Computed properties of HfZr3Co4Ni4Zn4 (P-43m)

This crystal was modelled from ZrCoNiZn (F-43m) by replacing 25% of the Zr by Hf in an ordered pattern.

r2SCAN: meta-GGA DFT (our DFT code), gave the structure
HSE06: hybrid DFT (our DFT code), at the r2SCAN geometry
PBEsol: plane-wave DFT (our DFT code), relaxed for itself
PET-OMat-S: machine-learned potential, relaxed for itself

Computing times, on virtual CPUs of a shared AMD EPYC server
Method | k-points | One run
r2SCAN (our DFT code) | 6×6×6 | 1.9 min on 1 CPU
r2SCAN (VASP) | 6×6×6 | not given
PBEsol (our DFT code) | 6×6×6 | 63 s on 1 CPU
MS-B86bl (VASP) | 6×6×6 | not given
r2SCAN+rVV10 (our DFT code) | 6×6×6 | 70 s on 1 CPU
HSE06 (our DFT code) | 6×6×6 | 85 s on 12 CPUs
PET-OMat-S | n/a | under 1 s on 1 CPU
One run is the wall time to compute the 16-atom cell from scratch, at fixed geometry with those k-points, plus any analysis of its bands, orbitals and charges, which differs between methods.

The properties listed below are for a state with no moment on Co or Ni. HSE06 tends to make a metal's bands too wide and its moments too large, so a GGA is often nearer to measurement. The density of states is a broadened average over interpolated bands, and can be 20% or more from the value at the Fermi level itself. The k-mesh alone can make changes of about 3% in the density of states, so its trend here is hardly resolved.

Formation energy (eV/atom): r2SCAN gives −0.269, PBEsol gives −0.340, PET-OMat-S gives −0.336
Volume per atom (Å³): r2SCAN gives 13.56, PBEsol gives 13.35, PET-OMat-S gives 13.95
Bulk modulus (GPa): PET-OMat-S gives 144
Density of states within 0.4 eV of E_F (states/eV per atom): r2SCAN gives 0.70, HSE06 gives 0.56, PBEsol gives 0.73

It has no band gap in r2SCAN, and the states at the Fermi level are mainly Co d and Ni d. It has none in HSE06 either.

At 0 K, PET-OMat-S finds no imaginary vibration at the zone centre.

data_HfZr3Co4Ni4Zn4
_symmetry_space_group_name_H-M 'P-43m'
_symmetry_Int_Tables_number 215
_cell_length_a 6.009
_cell_length_b 6.009
_cell_length_c 6.009
_cell_angle_alpha 90
_cell_angle_beta 90
_cell_angle_gamma 90
loop_
_atom_site_label
_atom_site_fract_x
_atom_site_fract_y
_atom_site_fract_z
Co1 0.2488 0.2488 0.2488
Ni1 0.2487 0.2487 0.7513
Zn1 0.5 0.5 0.5
Zn2 0 0 0.5
Hf1 0 0 0
Zr1 0 0.5 0.5